Relaxed structures: HfSSe

Shear strain was applied to HfSSe between [010] and [100]. The strain is the decrease of the right angle between them, in hundredths of a radian. Indices refer to the conventional cell of the ordered crystal (C2/m). On the hexagonal axes of the simpler crystal in which S and Se aren't told apart, [010] is of the type <11-20>. Only the atoms relaxed in the strained cells.

HfSSe (C2/m), +1.2% shear strain between [010] and [100], relaxed in PBE+D3(BJ) (GPAW):
{"group": "P-1", "cell": {"a": 3.66, "b": 6.329, "c": 6.932, "alpha": 116.21, "beta": 104.62, "gamma": 90.31}, "sites": [["Hf", "1a", 0, 0, 0], ["Hf", "1e", 0.5, 0.5, 0], ["S", "2i", 0.1163, 0.7836, 0.2393], ["Se", "2i", 0.3677, 0.7026, 0.7282]]}

HfSSe (C2/m), +1.2% shear strain between [010] and [100], relaxed in rev-vdW-DF2 (CP2K):
{"group": "P-1", "cell": {"a": 3.681, "b": 6.365, "c": 7.029, "alpha": 115.76, "beta": 104.49, "gamma": 90.31}, "sites": [["Hf", "1a", 0, 0, 0], ["Hf", "1e", 0.5, 0.5, 0], ["S", "2i", 0.1133, 0.78, 0.2334], ["Se", "2i", 0.3704, 0.7063, 0.7334]]}

HfSSe (C2/m), +2.4% shear strain between [010] and [100], relaxed in PBE+D3(BJ) (GPAW):
{"group": "P-1", "cell": {"a": 3.661, "b": 6.329, "c": 6.911, "alpha": 116.21, "beta": 103.98, "gamma": 90.63}, "sites": [["Hf", "1a", 0, 0, 0], ["Hf", "1e", 0.5, 0.5, 0], ["S", "2i", 0.113, 0.7836, 0.2393], ["Se", "2i", 0.3713, 0.7026, 0.7282]]}

HfSSe (C2/m), +2.4% shear strain between [010] and [100], relaxed in rev-vdW-DF2 (CP2K):
{"group": "P-1", "cell": {"a": 3.681, "b": 6.365, "c": 7.008, "alpha": 115.76, "beta": 103.85, "gamma": 90.63}, "sites": [["Hf", "1a", 0, 0, 0], ["Hf", "1e", 0.5, 0.5, 0], ["S", "2i", 0.11, 0.78, 0.2335], ["Se", "2i", 0.3741, 0.7063, 0.7334]]}

HfSSe (C2/m), +3.6% shear strain between [010] and [100], relaxed in PBE+D3(BJ) (GPAW):
{"group": "P-1", "cell": {"a": 3.661, "b": 6.33, "c": 6.891, "alpha": 116.2, "beta": 103.33, "gamma": 90.94}, "sites": [["Hf", "1a", 0, 0, 0], ["Hf", "1e", 0.5, 0.5, 0], ["S", "2i", 0.1097, 0.7835, 0.2393], ["Se", "2i", 0.3749, 0.7027, 0.7282]]}

HfSSe (C2/m), +3.6% shear strain between [010] and [100], relaxed in r2SCAN+rVV10 (VASP):
{"group": "P-1", "cell": {"a": 3.686, "b": 6.376, "c": 7.022, "alpha": 115.86, "beta": 103.14, "gamma": 90.94}, "sites": [["Hf", "1a", 0, 0, 0], ["Hf", "1e", 0.5, 0.5, 0], ["S", "2i", 0.1047, 0.7787, 0.2292], ["Se", "2i", 0.3803, 0.7079, 0.7388]]}

HfSSe (C2/m), +3.6% shear strain between [010] and [100], relaxed in rev-vdW-DF2 (CP2K):
{"group": "P-1", "cell": {"a": 3.682, "b": 6.365, "c": 6.987, "alpha": 115.75, "beta": 103.2, "gamma": 90.94}, "sites": [["Hf", "1a", 0, 0, 0], ["Hf", "1e", 0.5, 0.5, 0], ["S", "2i", 0.1066, 0.78, 0.2335], ["Se", "2i", 0.3778, 0.7064, 0.7334]]}
